Relaxed structures: Al2B2P3As

In Al2B2P3As, every B atom was replaced by Ga or In. Each began in the structure of Al2B2P3As, and the atoms and the lattice relaxed within its symmetry.

Al2B2P3As (P3m1), relaxed in AM05 (VASP):
{"group": "P3m1", "cell": {"a": 3.519, "c": 12.117}, "sites": [["Al", "1b", "1/3", "2/3", 0.9821], ["Al", "1c", "2/3", "1/3", 0.2749], ["As", "1b", "1/3", "2/3", 0.181], ["B", "1b", "1/3", "2/3", 0.5208], ["B", "1c", "2/3", "1/3", 0.7361], ["P", "1b", "1/3", "2/3", 0.6853], ["P", "1c", "2/3", "1/3", 0.4706], ["P", "1c", "2/3", "1/3", 0.8993]]}

Al2Ga2P3As (P3m1), relaxed in HSE06 (our DFT code):
{"group": "P3m1", "cell": {"a": 3.894, "c": 12.825}, "sites": [["Al", "1b", "1/3", "2/3", 0.9945], ["Al", "1c", "2/3", "1/3", 0.2554], ["As", "1b", "1/3", "2/3", 0.1864], ["Ga", "1b", "1/3", "2/3", 0.5022], ["Ga", "1c", "2/3", "1/3", 0.7487], ["P", "1b", "1/3", "2/3", 0.6876], ["P", "1c", "2/3", "1/3", 0.4407], ["P", "1c", "2/3", "1/3", 0.9344]]}

Al2Ga2P3As (P3m1), relaxed in BEEF-vdW (VASP):
{"group": "P3m1", "cell": {"a": 3.928, "c": 12.954}, "sites": [["Al", "1b", "1/3", "2/3", 0.9943], ["Al", "1c", "2/3", "1/3", 0.2556], ["As", "1b", "1/3", "2/3", 0.1863], ["Ga", "1b", "1/3", "2/3", 0.5021], ["Ga", "1c", "2/3", "1/3", 0.7492], ["P", "1b", "1/3", "2/3", 0.6875], ["P", "1c", "2/3", "1/3", 0.4401], ["P", "1c", "2/3", "1/3", 0.9349]]}

Al2In2P3As (P3m1), relaxed in AM05 (VASP):
{"group": "P3m1", "cell": {"a": 4.045, "c": 13.298}, "sites": [["Al", "1b", "1/3", "2/3", 0.0013], ["Al", "1c", "2/3", "1/3", 0.2482], ["As", "1b", "1/3", "2/3", 0.1871], ["In", "1b", "1/3", "2/3", 0.4957], ["In", "1c", "2/3", "1/3", 0.7561], ["P", "1b", "1/3", "2/3", 0.6868], ["P", "1c", "2/3", "1/3", 0.4264], ["P", "1c", "2/3", "1/3", 0.9484]]}

Al2In2P3As (P3m1), relaxed in BEEF-vdW (VASP):
{"group": "P3m1", "cell": {"a": 4.087, "c": 13.489}, "sites": [["Al", "1b", "1/3", "2/3", 0.002], ["Al", "1c", "2/3", "1/3", 0.2483], ["As", "1b", "1/3", "2/3", 0.1871], ["In", "1b", "1/3", "2/3", 0.4953], ["In", "1c", "2/3", "1/3", 0.7567], ["P", "1b", "1/3", "2/3", 0.6864], ["P", "1c", "2/3", "1/3", 0.4248], ["P", "1c", "2/3", "1/3", 0.9494]]}
